Relaxed structures: LiZnSb

In LiZnSb, one Sb atom in 8 was replaced by Si, S or Sn. All runs used one cell of 24 atoms, in which the atoms and the lattice relaxed.

LiZnSb (F-43m), relaxed in r2SCAN (VASP):
{"group": "F-43m", "cell": {"a": 6.343}, "sites": [["Li", "4c", 0.25, 0.25, 0.25], ["Sb", "4a", 0, 0, 0], ["Zn", "4d", 0.25, 0.25, 0.75]]}

Si substituting for Sb in LiZnSb (F-43m), 1 in 8, spin-polarized, relaxed in r2SCAN (VASP):
{"group": "F-43m", "cell": {"a": 12.556}, "sites": [["Li", "16e", 0.1203, 0.1203, 0.8797], ["Li", "16e", 0.1254, 0.1254, 0.3746], ["Sb", "4b", 0, 0, 0.5], ["Sb", "24g", 0.0006, 0.25, 0.25], ["Si", "4a", 0, 0, 0], ["Zn", "16e", 0.1154, 0.1154, 0.1154], ["Zn", "16e", 0.1263, 0.1263, 0.6263]]}

Si substituting for Sb in LiZnSb (F-43m), 1 in 8, spin-polarized, relaxed in PBEsol (VASP):
{"group": "F-43m", "cell": {"a": 12.472}, "sites": [["Li", "16e", 0.1193, 0.1193, 0.8807], ["Li", "16e", 0.1258, 0.1258, 0.3742], ["Sb", "4b", 0, 0, 0.5], ["Sb", "24g", 0.0005, 0.25, 0.25], ["Si", "4a", 0, 0, 0], ["Zn", "16e", 0.1157, 0.1157, 0.1157], ["Zn", "16e", 0.1262, 0.1262, 0.6262]]}

S substituting for Sb in LiZnSb (F-43m), 1 in 8, relaxed in r2SCAN (VASP):
{"group": "F-43m", "cell": {"a": 12.643}, "sites": [["Li", "16e", 0.1087, 0.1087, 0.8913], ["Li", "16e", 0.125, 0.125, 0.375], ["S", "4a", 0, 0, 0], ["Sb", "4b", 0, 0, 0.5], ["Sb", "24g", 0.0026, 0.25, 0.75], ["Zn", "16e", 0.1246, 0.1246, 0.6246], ["Zn", "16e", 0.132, 0.132, 0.132]]}

S substituting for Sb in LiZnSb (F-43m), 1 in 8, relaxed in PBEsol (VASP):
{"group": "F-43m", "cell": {"a": 12.558}, "sites": [["Li", "16e", 0.1098, 0.1098, 0.8902], ["Li", "16e", 0.1253, 0.1253, 0.3747], ["S", "4a", 0, 0, 0], ["Sb", "4b", 0, 0, 0.5], ["Sb", "24g", 0.0028, 0.25, 0.75], ["Zn", "16e", 0.1247, 0.1247, 0.6247], ["Zn", "16e", 0.1308, 0.1308, 0.1308]]}

Sn substituting for Sb in LiZnSb (F-43m), 1 in 8, spin-polarized, relaxed in r2SCAN (VASP):
{"group": "F-43m", "cell": {"a": 12.675}, "sites": [["Li", "16e", 0.1247, 0.1247, 0.8753], ["Li", "16e", 0.1251, 0.1251, 0.3749], ["Sb", "4b", 0, 0, 0.5], ["Sb", "24g", 0.0008, 0.25, 0.25], ["Sn", "4a", 0, 0, 0], ["Zn", "16e", 0.1218, 0.1218, 0.1218], ["Zn", "16e", 0.1256, 0.1256, 0.6256]]}

Sn substituting for Sb in LiZnSb (F-43m), 1 in 8, spin-polarized, relaxed in PBEsol (VASP):
{"group": "F-43m", "cell": {"a": 12.595}, "sites": [["Li", "16e", 0.1243, 0.1243, 0.8757], ["Li", "16e", 0.1252, 0.1252, 0.3748], ["Sb", "4b", 0, 0, 0.5], ["Sb", "24g", 0.0008, 0.25, 0.25], ["Sn", "4a", 0, 0, 0], ["Zn", "16e", 0.1219, 0.1219, 0.1219], ["Zn", "16e", 0.1255, 0.1255, 0.6255]]}
